Relaxed structures: GeSiO4

In GeSiO4, one Ge atom in 5 was replaced by Al, Ga or Sn. All runs used one cell of 30 atoms, in which the atoms and the lattice relaxed.

Al substituting for Ge in GeSiO4 (I-4), 1 in 5, spin-polarized, relaxed in r2SCAN:
{"group": "I-4", "cell": {"a": 11.171, "c": 7.539}, "sites": [["Al", "2a", 0, 0, 0], ["Ge", "8g", 0.1003, 0.6976, 0.5012], ["O", "8g", 0.0075, 0.1248, 0.8633], ["O", "8g", 0.0299, 0.3001, 0.6265], ["O", "8g", 0.0699, 0.4017, 0.1303], ["O", "8g", 0.1059, 0.8277, 0.3767], ["O", "8g", 0.1954, 0.2719, 0.8681], ["Si", "2c", 0, 0.5, 0.25], ["Si", "8g", 0.0998, 0.2008, 0.7449]]}

Al substituting for Ge in GeSiO4 (I-4), 1 in 5, spin-polarized, relaxed in PBEsol:
{"group": "I-4", "cell": {"a": 11.245, "c": 7.536}, "sites": [["Al", "2c", 0, 0.5, 0.25], ["Ge", "8g", 0.1, 0.8023, 0.7513], ["O", "8g", 0.0086, 0.375, 0.1144], ["O", "8g", 0.0304, 0.1996, 0.8764], ["O", "8g", 0.0698, 0.0986, 0.3802], ["O", "8g", 0.1055, 0.6723, 0.6264], ["O", "8g", 0.1965, 0.2276, 0.1173], ["Si", "2b", 0, 0, 0.5], ["Si", "8g", 0.1002, 0.299, 0.9953]]}

Ga substituting for Ge in GeSiO4 (I-4), 1 in 5, spin-polarized, relaxed in r2SCAN:
{"group": "I-4", "cell": {"a": 11.114, "c": 7.56}, "sites": [["Ga", "2a", 0, 0, 0], ["Ge", "8g", 0.1006, 0.6968, 0.4998], ["O", "8g", 0.001, 0.8697, 0.8552], ["O", "8g", 0.0319, 0.3033, 0.6214], ["O", "8g", 0.0686, 0.3995, 0.1315], ["O", "8g", 0.1057, 0.828, 0.376], ["O", "8g", 0.1947, 0.2719, 0.8681], ["Si", "2c", 0, 0.5, 0.25], ["Si", "8g", 0.0988, 0.2025, 0.7424]]}

Sn substituting for Ge in GeSiO4 (I-4), 1 in 5, relaxed in r2SCAN:
{"group": "I-4", "cell": {"a": 11.222, "c": 7.496}, "sites": [["Ge", "8g", 0.0971, 0.1974, 0.2454], ["O", "8g", 0.0006, 0.6441, 0.6095], ["O", "8g", 0.038, 0.802, 0.3582], ["O", "8g", 0.0679, 0.8999, 0.8813], ["O", "8g", 0.1052, 0.325, 0.1148], ["O", "8g", 0.1981, 0.781, 0.6124], ["Si", "2a", 0, 0, 0], ["Si", "8g", 0.1028, 0.7085, 0.4916], ["Sn", "2d", 0, 0.5, 0.75]]}

Sn substituting for Ge in GeSiO4 (I-4), 1 in 5, relaxed in PBEsol:
{"group": "I-4", "cell": {"a": 11.265, "c": 7.492}, "sites": [["Ge", "8g", 0.0972, 0.8024, 0.7455], ["O", "8g", 0.0004, 0.6444, 0.1096], ["O", "8g", 0.0382, 0.1972, 0.8587], ["O", "8g", 0.0676, 0.1009, 0.3814], ["O", "8g", 0.1041, 0.6744, 0.6146], ["O", "8g", 0.1992, 0.2198, 0.1125], ["Si", "2b", 0, 0, 0.5], ["Si", "8g", 0.1027, 0.2918, 0.9919], ["Sn", "2c", 0, 0.5, 0.25]]}
